Relaxed structures: ScAlNb2O8

One point defect at a time was put into ScAlNb2O8: O vacancy (site 3 of 8); Nb interstitial. The perfect cell has 36 atoms. Its lattice was held, and the atoms relaxed.

ScAlNb2O8 (Cm), relaxed in PBEsol:
{"group": "Cm", "cell": {"a": 12.488, "b": 3.837, "c": 6.648, "beta": 107.17}, "sites": [["Al", "2a", 0.1995, 0, 0.8086], ["Nb", "2a", 0.1061, 0, 0.2342], ["Nb", "2a", 0.3991, 0.5, 0.7796], ["O", "2a", 0.0575, 0, 0.8579], ["O", "2a", 0.1323, 0.5, 0.2108], ["O", "2a", 0.1434, 0, 0.5182], ["O", "2a", 0.2373, 0.5, 0.8414], ["O", "2a", 0.2489, 0, 0.1277], ["O", "2a", 0.359, 0, 0.8056], ["O", "2a", 0.3672, 0.5, 0.4985], ["O", "2a", 0.4498, 0.5, 0.1324], ["Sc", "2a", 0.2998, 0.5, 0.1852]]}

A neutral O vacancy (site 3 of 8) in ScAlNb2O8 (Cm), 36-atom cell, spin-polarized, relaxed in r2SCAN:
35
Lattice="-1.9986 -3.8407 6.3694 4.2492 1.9204 6.3947 -6.2478 5.7611 -0.0253" pbc="T T T"
O -5.001 3.847 1.357
Nb -5.41 5.758 1.518
O -2.503 -0.113 3.121
O -2.595 3.833 3.148
O 0.684 -0.001 3.361
Nb -2.937 -0.009 4.881
Nb -2.77 3.799 4.937
Al 1.119 0.006 5.126
Al -5.371 1.951 5.133
O -3.434 1.981 5.125
O -3.278 5.768 5.081
Al 0.875 3.802 5.2
O -4.953 3.888 5.323
O -5.018 0.004 5.37
O 1.287 1.874 5.359
O -7.213 1.979 5.435
O -0.972 3.784 5.507
O 0.715 -0.002 7.032
O -2.867 0.017 7.155
O -5.404 1.944 7.194
O 3.374 1.869 7.227
O 0.862 3.819 7.224
O -2.893 3.884 7.218
Sc -4.861 0.006 7.523
Sc -4.89 3.861 7.515
Sc 1.373 1.895 7.566
O -0.803 -1.915 7.761
O -0.779 1.91 7.776
Nb -1.194 0.001 7.939
Nb -1.152 3.845 7.889
O -4.672 3.93 9.505
O -1.3 -0.004 9.733
O -1.256 3.847 9.689
Nb 1.478 -1.867 11.33
O 0.805 -0.06 11.574

A neutral O vacancy (site 3 of 8) in ScAlNb2O8 (Cm), 36-atom cell, spin-polarized, relaxed in PBEsol:
35
Lattice="-1.9928 -3.8371 6.3423 4.2513 1.9185 6.372 -6.2442 5.7556 -0.0297" pbc="T T T"
O -5 3.841 1.322
Nb -5.394 5.752 1.486
O -2.468 -0.088 3.137
O -2.596 3.828 3.135
O 0.702 0.004 3.335
Nb -2.965 -0.007 4.878
Nb -2.778 3.797 4.929
Al 1.118 0.006 5.107
Al -5.371 1.956 5.109
O -3.429 1.961 5.097
O -3.269 5.76 5.065
Al 0.872 3.79 5.182
O -5.016 0.002 5.337
O 1.296 1.877 5.35
O -4.944 3.881 5.299
O -7.214 1.978 5.42
O -0.974 3.774 5.49
O 0.738 0.001 7.024
O -2.858 0.02 7.105
O -5.389 1.939 7.158
O 3.37 1.877 7.2
O 0.873 3.814 7.199
O -2.891 3.867 7.183
Sc -4.85 0.004 7.5
Sc -4.88 3.855 7.494
Sc 1.382 1.896 7.56
O -0.803 -1.912 7.695
O -0.771 1.907 7.733
Nb -1.139 3.841 7.84
Nb -1.176 -0.001 7.891
O -4.671 3.923 9.468
O -1.248 3.844 9.643
O -1.29 -0.011 9.686
Nb 1.471 -1.868 11.303
O 0.813 -0.041 11.519

A neutral O vacancy (site 3 of 8) in ScAlNb2O8 (Cm), 36-atom cell, spin-polarized, relaxed in HSE06:
35
Lattice="-1.9912 -3.8317 6.3483 4.2443 1.9159 6.3769 -6.2355 5.7476 -0.0286" pbc="T T T"
O -4.991 3.838 1.356
Nb -5.4 5.745 1.508
O -2.494 -0.106 3.11
O -2.587 3.829 3.148
O 0.691 0.001 3.341
Nb -2.935 -0.008 4.858
Nb -2.762 3.791 4.921
Al 1.125 0.007 5.106
Al -5.358 1.945 5.107
O -3.421 1.987 5.109
O -3.264 5.754 5.067
Al 0.876 3.793 5.179
O 1.297 1.866 5.345
O -4.933 3.883 5.306
O -5.004 0.005 5.355
O -7.2 1.977 5.412
O -0.972 3.772 5.489
O 0.71 -0.002 7.017
O -2.857 0.016 7.136
O -5.399 1.94 7.177
O 3.377 1.863 7.206
O 0.854 3.811 7.207
O -2.881 3.878 7.195
Sc -4.852 0.006 7.496
Sc 1.374 1.891 7.544
Sc -4.879 3.852 7.488
O -0.797 -1.909 7.738
O -0.775 1.904 7.751
Nb -1.193 0.002 7.911
Nb -1.148 3.835 7.858
O -4.65 3.907 9.482
O -1.249 3.836 9.646
O -1.294 -0.005 9.692
Nb 1.482 -1.863 11.296
O 0.815 -0.071 11.536

A neutral Nb interstitial in ScAlNb2O8 (Cm), 36-atom cell, spin-polarized, relaxed in r2SCAN:
37
Lattice="-1.9986 -3.8407 6.3694 4.2492 1.9204 6.3947 -6.2478 5.7611 -0.0253" pbc="T T T"
O -5.042 3.896 1.534
Nb -5.53 5.916 1.467
O -2.24 3.315 3.117
O -2.297 0.4 3.174
O 0.586 0.208 3.411
Nb -0.708 1.879 3.891
Nb -2.851 3.672 4.94
Nb -2.866 0.169 4.998
O -3.362 5.75 4.959
O -3.701 1.904 5.145
Al 0.972 -0.075 5.225
Al -5.529 1.885 5.176
O 1.225 1.929 5.317
O -0.887 3.561 5.322
O -4.981 3.858 5.307
O -5.049 -0.018 5.37
O -0.903 0.251 5.401
O -7.313 1.905 5.475
O -2.885 0.141 7.093
O 3.285 1.828 7.12
O -2.808 3.822 7.08
O 0.904 0.016 7.217
O -5.443 1.919 7.239
O 0.815 3.857 7.204
O -0.676 -1.876 7.362
Sc -4.812 3.825 7.493
Sc -4.897 0.018 7.639
Sc 1.356 1.941 7.67
Nb -1.183 -0.065 7.878
O -0.748 1.872 7.95
Nb -1.143 3.87 7.963
O -4.631 3.883 9.467
O -1.365 -0.25 9.741
O -1.433 3.822 9.73
Nb 1.395 -1.938 11.282
O 0.873 0.05 11.411
Al -1.046 0.074 11.593

A neutral Nb interstitial in ScAlNb2O8 (Cm), 36-atom cell, spin-polarized, relaxed in PBEsol:
37
Lattice="-1.9928 -3.8371 6.3423 4.2513 1.9185 6.372 -6.2442 5.7556 -0.0297" pbc="T T T"
Nb -5.507 5.886 1.435
O -5.044 3.89 1.48
O -2.24 3.36 3.133
O -2.279 0.477 3.174
O 0.573 0.248 3.378
Nb -0.72 1.918 3.882
O -3.35 5.709 4.908
Nb -2.869 0.157 4.994
Nb -2.849 3.664 4.957
Al -5.525 1.891 5.146
O -3.695 1.914 5.114
Al 0.965 -0.068 5.194
O -5.022 -0.017 5.348
O 1.239 1.917 5.305
O -0.883 3.546 5.338
O -4.975 3.852 5.273
O -0.902 0.271 5.368
O -7.313 1.884 5.453
O -2.811 3.809 7.041
O -2.878 0.131 7.052
O 3.28 1.822 7.09
O 0.901 0.009 7.204
O -5.431 1.91 7.203
O 0.844 3.849 7.186
O -0.678 -1.896 7.298
Sc -4.815 3.819 7.462
Sc -4.882 0.016 7.61
Sc 1.362 1.933 7.668
Nb -1.168 -0.086 7.85
O -0.759 1.869 7.892
Nb -1.111 3.844 7.911
O -4.621 3.873 9.429
O -1.38 -0.253 9.726
O -1.419 3.826 9.678
Nb 1.392 -1.941 11.248
O 0.895 0.048 11.359
Al -1.024 0.068 11.555
